Relaxed structures: RhSn2

Biaxial strain was applied to RhSn2 in the (110) plane. Positive strain is tensile. The atoms and the rest of the lattice relaxed, so that the only stress is the imposed one.

RhSn2 (I4/mcm), -2% biaxial strain in the (110) plane, relaxed in r2SCAN (VASP):
{"group": "Fmmm", "cell": {"a": 5.613, "b": 8.92, "c": 9.244}, "sites": [["Rh", "8f", 0.25, 0.25, 0.25], ["Sn", "8h", 0, 0.1631, 0], ["Sn", "8i", 0, 0, 0.3396]]}

RhSn2 (I4/mcm), -2% biaxial strain in the (110) plane, relaxed in PBEsol (GPAW):
{"group": "Fmmm", "cell": {"a": 5.568, "b": 8.873, "c": 9.195}, "sites": [["Rh", "8f", 0.25, 0.25, 0.25], ["Sn", "8h", 0, 0.1626, 0.5], ["Sn", "8i", 0, 0, 0.1601]]}

RhSn2 (I4/mcm), -1% biaxial strain in the (110) plane, relaxed in r2SCAN (VASP):
{"group": "Fmmm", "cell": {"a": 5.671, "b": 9.011, "c": 9.174}, "sites": [["Rh", "8f", 0.25, 0.25, 0.25], ["Sn", "8h", 0, 0.1627, 0], ["Sn", "8i", 0, 0, 0.3386]]}

RhSn2 (I4/mcm), -1% biaxial strain in the (110) plane, relaxed in PBEsol (GPAW):
{"group": "Fmmm", "cell": {"a": 5.624, "b": 8.964, "c": 9.125}, "sites": [["Rh", "8f", 0.25, 0.25, 0.25], ["Sn", "8h", 0, 0.1623, 0.5], ["Sn", "8i", 0, 0, 0.161]]}

RhSn2 (I4/mcm), +1% biaxial strain in the (110) plane, relaxed in r2SCAN (VASP):
{"group": "Fmmm", "cell": {"a": 5.785, "b": 9.031, "c": 9.193}, "sites": [["Rh", "8f", 0.25, 0.25, 0.25], ["Sn", "8h", 0, 0.1635, 0.5], ["Sn", "8i", 0, 0, 0.1622]]}

RhSn2 (I4/mcm), +1% biaxial strain in the (110) plane, relaxed in PBEsol (GPAW):
{"group": "Fmmm", "cell": {"a": 5.738, "b": 8.986, "c": 9.145}, "sites": [["Rh", "8f", 0.25, 0.25, 0.25], ["Sn", "8h", 0, 0.163, 0], ["Sn", "8i", 0, 0, 0.3383]]}

RhSn2 (I4/mcm), +2% biaxial strain in the (110) plane, relaxed in r2SCAN (VASP):
{"group": "Fmmm", "cell": {"a": 5.842, "b": 8.965, "c": 9.284}, "sites": [["Rh", "8f", 0.25, 0.25, 0.25], ["Sn", "8h", 0, 0.1646, 0.5], ["Sn", "8i", 0, 0, 0.162]]}

RhSn2 (I4/mcm), +2% biaxial strain in the (110) plane, relaxed in PBEsol (GPAW):
{"group": "Fmmm", "cell": {"a": 5.795, "b": 8.922, "c": 9.235}, "sites": [["Rh", "8f", 0.25, 0.25, 0.25], ["Sn", "8h", 0, 0.164, 0], ["Sn", "8i", 0, 0, 0.3384]]}

RhSn2 (I4/mcm), +2% biaxial strain in the (110) plane, other dimensions held, relaxed in r2SCAN (VASP):
{"group": "Fmmm", "cell": {"a": 5.842, "b": 9.102, "c": 9.284}, "sites": [["Rh", "8f", 0.25, 0.25, 0.25], ["Sn", "8h", 0, 0.1642, 0.5], ["Sn", "8i", 0, 0, 0.1628]]}

RhSn2 (I4/mcm), +2% biaxial strain in the (110) plane, other dimensions held, relaxed in PBEsol (GPAW):
{"group": "Fmmm", "cell": {"a": 5.795, "b": 9.054, "c": 9.235}, "sites": [["Rh", "8f", 0.25, 0.25, 0.25], ["Sn", "8h", 0, 0.1636, 0], ["Sn", "8i", 0, 0, 0.3377]]}
